Computed properties of LiCaMg2 (P4/mmm)

The starting structure is that of LiMg (P4/mmm), with half of the Li replaced by Ca in one ordered arrangement.

Method
Structure relaxed by PBE in the program VASP. Relaxed separately: the machine-learned potential PET-MAD-S 1.6.

Computing times, on virtual CPUs of a shared server
Method | k-points | One run
PBE (VASP) | 11×11×5 | 59 s on 1 CPU
PET-MAD-S 1.6 | n/a | under 1 s on 1 CPU
One run is the wall time to compute the 4-atom cell from scratch, at fixed geometry with those k-points, plus any analysis of its bands, orbitals and charges, which differs between methods.

The density of states is a broadened average over interpolated bands, and can be 20% or more from the value at the Fermi level itself. The Fermi velocity is from interpolated bands, which at times puts it 10 to 20% too low.

Structure
Tetragonal, P4/mmm (No. 123), with a = 3.614 Å, c = 7.909 Å
Li 1b (0, 0, 1/2)
Mg 2h (1/2, 1/2, 0.297)
Ca 1a (0, 0, 0)

Properties
Property | PBE | PET-MAD-S 1.6
Formation energy (eV/atom) | −0.061 | −0.047
Volume per atom (Å³) | 25.83 | 25.91
Bulk modulus (GPa) | 25 | 24
Density of states at E_F (states/eV per atom) | 0.56 | n/a
Shear modulus (GPa) | 17 | 15
Debye temperature from elasticity (K) | 371 | 354
Highest phonon at Γ (cm⁻¹) | 295 | 307
Mean Fermi velocity (10⁵ m/s) | 5.4 | n/a

It has no band gap in PBE. With 15×15×7 k-points in place of 11×11×5, PBE gives a density of states at E_F of 0.61 states/eV per atom.

Stability
At 0 K, PBE finds no imaginary vibration at the zone centre.